Relaxed structures: BaNb2O6

Films of BaNb2O6 were cut with (010) or (110) faces. Each has the bulk's composition, and bare surfaces. Indices refer to the conventional cell of the ordered crystal (C2/m). The in-plane lattice was held at the bulk's, and all atoms relaxed.

BaNb2O6 (C2/m), relaxed in HSE06:
{"group": "C2/m", "cell": {"a": 9.954, "b": 3.901, "c": 7.846, "beta": 112.46}, "sites": [["Ba", "2a", 0, 0, 0], ["Nb", "4i", 0.1744, 0, 0.6124], ["O", "4i", 0.0111, 0, 0.666], ["O", "4i", 0.1883, 0.5, 0.1581], ["O", "4i", 0.1985, 0.5, 0.5622]]}

The (010) surface of BaNb2O6 (C2/m), 7.8 Å film, relaxed in HSE06:
36
Lattice="7.8459 0.0081 0 -3.812 9.1951 0 0 0 18.8502" pbc="T T F"
O 0.788 1.78 6.235
O 3.246 7.423 6.235
O 0.787 4.509 6.312
O 3.247 4.694 6.312
O 3.678 2.046 6.535
O 0.356 7.157 6.535
Ba -1.906 4.598 6.57
Nb 1.951 3.029 6.684
Nb 2.083 6.174 6.684
Ba 0 0 8.05
O 5.198 0.091 8.297
Nb 4.208 1.625 8.311
Nb -0.174 7.579 8.311
O -1.164 9.112 8.297
O 2.227 2.837 8.541
O 5.483 2.909 8.462
O -1.449 6.294 8.462
O 1.807 6.366 8.541
O 3.713 1.769 10.31
O 0.321 7.435 10.31
O 0.457 1.697 10.388
O 3.577 7.507 10.388
Nb 1.732 2.981 10.54
Nb 2.302 6.222 10.54
O 0.742 4.514 10.553
O 3.292 4.689 10.553
Ba -1.906 4.598 10.8
Nb 3.989 1.576 12.166
Nb 0.045 7.627 12.166
Ba 0 0 12.28
O 2.262 2.56 12.315
O 1.772 6.643 12.315
O 5.153 0.097 12.538
O -1.119 9.107 12.538
O 5.152 2.826 12.615
O -1.118 6.377 12.615

The (010) surface of BaNb2O6 (C2/m), 7.8 Å film, relaxed in PBEsol:
36
Lattice="7.7999 -0.0003 0 -3.7994 9.1449 0 0 0 18.8502" pbc="T T F"
O 0.763 1.736 6.246
O 3.238 7.408 6.246
O 0.764 4.482 6.287
O 3.237 4.663 6.287
O 3.67 2.027 6.52
O 0.331 7.118 6.52
Ba -1.9 4.572 6.593
Nb 1.935 3.005 6.68
Nb 2.066 6.14 6.68
Ba 0 0 8.074
O 5.176 0.063 8.301
Nb 4.177 1.609 8.308
Nb -0.176 7.535 8.308
O -1.176 9.082 8.301
O 2.219 2.825 8.542
O 5.463 2.906 8.479
O -1.463 6.238 8.479
O 1.781 6.32 8.542
O 3.681 1.748 10.309
O 0.32 7.397 10.309
O 0.437 1.666 10.371
O 3.563 7.479 10.371
Nb 1.724 2.963 10.542
O 0.724 4.509 10.55
O 3.277 4.635 10.55
Nb 2.277 6.182 10.542
Ba -1.9 4.572 10.776
Nb 3.965 1.568 12.17
Nb 0.035 7.577 12.17
Ba 0 0 12.257
O 2.23 2.545 12.331
O 1.77 6.599 12.331
O 5.137 0.09 12.563
O 5.137 2.836 12.604
O -1.137 6.309 12.604
O -1.136 9.054 12.563

The (010) surface of BaNb2O6 (C2/m), 7.8 Å film, relaxed in r2SCAN:
36
Lattice="7.8513 0.058 0 -3.7561 9.1723 0 0 0 18.8502" pbc="T T F"
O 0.758 1.791 6.247
O 3.337 7.44 6.247
O 0.811 4.535 6.288
O 3.284 4.695 6.288
O 3.686 2.046 6.516
Ba -1.878 4.586 6.547
O 0.41 7.185 6.516
Nb 1.954 3.037 6.675
Nb 2.141 6.193 6.675
Ba 0 0 8.082
O 5.208 0.099 8.302
Nb 4.224 1.649 8.305
Nb -0.129 7.581 8.305
O -1.113 9.132 8.302
O 2.245 2.864 8.54
O 5.516 2.939 8.452
O -1.421 6.291 8.452
O 1.85 6.367 8.54
O 3.728 1.781 10.311
O 0.367 7.45 10.311
O 0.457 1.705 10.398
O 3.638 7.525 10.398
Nb 1.749 2.995 10.545
O 0.765 4.545 10.548
O 3.33 4.685 10.548
Nb 2.346 6.235 10.545
Ba -1.878 4.586 10.769
Nb 4.019 1.607 12.175
Nb 0.076 7.623 12.175
Ba 0 0 12.303
O 2.288 2.599 12.334
O 1.808 6.632 12.334
O 5.163 0.109 12.562
O 5.215 2.853 12.603
O -1.12 6.377 12.603
O -1.067 9.121 12.562

The (110) surface of BaNb2O6 (C2/m), 10.8 Å film, relaxed in HSE06:
27
Lattice="5.3454 -0.002 0 -2.552 7.3339 0 0 0 22.4254" pbc="T T F"
O 4.562 1.016 6.35
O 0.178 3.746 6.647
Nb 4.068 2.467 7.233
O 2.991 4.342 7.314
Ba -1.319 6.859 7.47
O 2.33 1.954 7.709
Nb 1.35 3.88 8.099
O 0.815 5.513 8.684
O -0.236 2.459 8.806
O 0.848 0.227 10.018
O 1.815 3.255 10.123
Nb 0.271 1.801 10.693
O -0.752 3.789 11.175
Ba 0.319 6.234 11.213
O 3.943 1.344 11.25
Nb 2.92 3.332 11.732
O 1.376 1.879 12.303
O 2.343 4.906 12.407
O 3.427 2.675 13.62
O -0.177 6.954 13.741
Nb 1.84 1.253 14.327
O 0.861 3.179 14.716
Ba 1.958 5.608 14.956
O 0.2 0.792 15.112
Nb -0.877 2.667 15.192
O 3.013 1.388 15.779
O -1.371 4.118 16.076

The (110) surface of BaNb2O6 (C2/m), 10.8 Å film, relaxed in PBEsol:
27
Lattice="5.3216 0.0003 0 -2.5374 7.2857 0 0 0 22.4254" pbc="T T F"
O 4.527 0.969 6.357
O 0.144 3.72 6.632
Nb 4.025 2.437 7.238
O 2.958 4.317 7.295
Ba -1.351 6.808 7.505
O 2.278 1.925 7.724
Nb 1.316 3.855 8.094
O 0.78 5.502 8.692
O -0.254 2.43 8.814
O 0.837 0.194 10.02
O 1.804 3.239 10.115
Nb 0.268 1.788 10.704
O -0.725 3.768 11.154
Ba 0.321 6.194 11.213
O 3.903 1.333 11.272
Nb 2.911 3.314 11.721
O 1.375 1.863 12.31
O 2.342 4.908 12.405
O 3.433 2.672 13.611
O -0.138 6.886 13.733
Nb 1.863 1.247 14.332
O 0.901 3.176 14.701
Ba 1.993 5.579 14.921
O 0.221 0.785 15.13
Nb -0.847 2.665 15.187
O 3.035 1.382 15.794
O -1.348 4.133 16.069

The (110) surface of BaNb2O6 (C2/m), 10.8 Å film, relaxed in r2SCAN:
27
Lattice="5.3273 -0.025 0 -2.5749 7.3783 0 0 0 22.4254" pbc="T T F"
O 4.5 0.943 6.353
O 0.14 3.73 6.624
Nb 4.016 2.42 7.226
O 2.956 4.322 7.299
Ba -1.374 6.868 7.467
O 2.266 1.928 7.71
Nb 1.308 3.882 8.092
O 0.78 5.537 8.669
O -0.272 2.45 8.809
O 0.817 0.196 10.025
O 1.798 3.259 10.113
Nb 0.256 1.793 10.697
O -0.739 3.808 11.16
Ba 0.292 6.261 11.213
O 3.897 1.335 11.265
Nb 2.902 3.35 11.729
O 1.36 1.884 12.313
O 2.341 4.947 12.4
O 3.43 2.693 13.616
O -0.197 6.984 13.756
Nb 1.849 1.261 14.333
O 0.892 3.215 14.715
Ba 1.957 5.653 14.958
O 0.202 0.821 15.127
Nb -0.858 2.723 15.199
O 3.017 1.413 15.802
O -1.342 4.2 16.072
